Relaxed structures: BaMg2AgGe

In BaMg2AgGe, one Ge atom in 5 was replaced by Si, Zn or Sn. All runs used one cell of 25 atoms, in which the atoms and the lattice relaxed.

BaMg2AgGe (I4mm), relaxed in r2SCAN (VASP):
{"group": "I4mm", "cell": {"a": 4.578, "c": 12.171}, "sites": [["Ag", "2a", 0, 0, 0.6176], ["Ba", "2a", 0, 0, 0.0004], ["Ge", "2a", 0, 0, 0.3912], ["Mg", "4b", 0, 0.5, 0.2619]]}

BaMg2AgGe (I4mm), relaxed in PBEsol (VASP):
{"group": "I4mm", "cell": {"a": 4.549, "c": 11.984}, "sites": [["Ag", "2a", 0, 0, 0.6172], ["Ba", "2a", 0, 0, 0.9994], ["Ge", "2a", 0, 0, 0.3943], ["Mg", "4b", 0, 0.5, 0.261]]}

Si substituting for Ge in BaMg2AgGe (I4mm), 1 in 5, relaxed in r2SCAN (VASP):
{"group": "I4", "cell": {"a": 10.228, "c": 12.16}, "sites": [["Ag", "2a", 0, 0, 0.5868], ["Ag", "8c", 0.0999, 0.2995, 0.0821], ["Ba", "2a", 0, 0, 0.2001], ["Ba", "8c", 0.1005, 0.3007, 0.6995], ["Ge", "8c", 0.1003, 0.3, 0.3092], ["Mg", "4b", 0, 0.5, 0.4381], ["Mg", "8c", 0.0992, 0.8017, 0.9366], ["Mg", "8c", 0.0997, 0.8004, 0.4388], ["Si", "2a", 0, 0, 0.8068]]}

Si substituting for Ge in BaMg2AgGe (I4mm), 1 in 5, relaxed in PBEsol (VASP):
{"group": "I4", "cell": {"a": 10.168, "c": 11.956}, "sites": [["Ag", "2a", 0, 0, 0.5865], ["Ag", "8c", 0.0999, 0.2995, 0.0825], ["Ba", "2a", 0, 0, 0.2008], ["Ba", "8c", 0.1004, 0.3004, 0.7004], ["Ge", "8c", 0.1002, 0.3, 0.3062], ["Mg", "4b", 0, 0.5, 0.4391], ["Mg", "8c", 0.0992, 0.8016, 0.9375], ["Mg", "8c", 0.0998, 0.8004, 0.4397], ["Si", "2a", 0, 0, 0.804]]}

Zn substituting for Ge in BaMg2AgGe (I4mm), 1 in 5, relaxed in r2SCAN (VASP):
{"group": "I4", "cell": {"a": 10.335, "c": 11.994}, "sites": [["Ag", "2a", 0, 0, 0.5841], ["Ag", "8c", 0.1004, 0.3014, 0.0802], ["Ba", "2a", 0, 0, 0.1963], ["Ba", "8c", 0.0975, 0.3022, 0.6998], ["Ge", "8c", 0.0984, 0.2985, 0.3082], ["Mg", "4b", 0, 0.5, 0.4381], ["Mg", "8c", 0.1001, 0.8007, 0.4378], ["Mg", "8c", 0.1023, 0.7964, 0.9402], ["Zn", "2a", 0, 0, 0.8137]]}

Zn substituting for Ge in BaMg2AgGe (I4mm), 1 in 5, relaxed in PBEsol (VASP):
{"group": "I4", "cell": {"a": 10.261, "c": 11.829}, "sites": [["Ag", "2a", 0, 0, 0.5841], ["Ag", "8c", 0.1003, 0.3013, 0.0805], ["Ba", "2a", 0, 0, 0.1971], ["Ba", "8c", 0.0976, 0.3017, 0.7006], ["Ge", "8c", 0.0988, 0.2985, 0.3049], ["Mg", "4b", 0, 0.5, 0.4386], ["Mg", "8c", 0.0998, 0.8006, 0.4387], ["Mg", "8c", 0.1021, 0.7967, 0.9418], ["Zn", "2a", 0, 0, 0.8107]]}

Sn substituting for Ge in BaMg2AgGe (I4mm), 1 in 5, relaxed in r2SCAN (VASP):
{"group": "I4", "cell": {"a": 10.313, "c": 12.225}, "sites": [["Ag", "2a", 0, 0, 0.5757], ["Ag", "8c", 0.1013, 0.3017, 0.0824], ["Ba", "2a", 0, 0, 0.1976], ["Ba", "8c", 0.1004, 0.3035, 0.6994], ["Ge", "8c", 0.0986, 0.2992, 0.3082], ["Mg", "4b", 0, 0.5, 0.4376], ["Mg", "8c", 0.0997, 0.8007, 0.4368], ["Mg", "8c", 0.1041, 0.7918, 0.9424], ["Sn", "2a", 0, 0, 0.8096]]}

Sn substituting for Ge in BaMg2AgGe (I4mm), 1 in 5, relaxed in PBEsol (VASP):
{"group": "I4", "cell": {"a": 10.25, "c": 12.028}, "sites": [["Ag", "2a", 0, 0, 0.5752], ["Ag", "8c", 0.1013, 0.3018, 0.0828], ["Ba", "2a", 0, 0, 0.1988], ["Ba", "8c", 0.1006, 0.3035, 0.7004], ["Ge", "8c", 0.0991, 0.2993, 0.305], ["Mg", "4b", 0, 0.5, 0.4385], ["Mg", "8c", 0.0996, 0.8002, 0.4377], ["Mg", "8c", 0.1038, 0.7923, 0.9435], ["Sn", "2a", 0, 0, 0.8066]]}
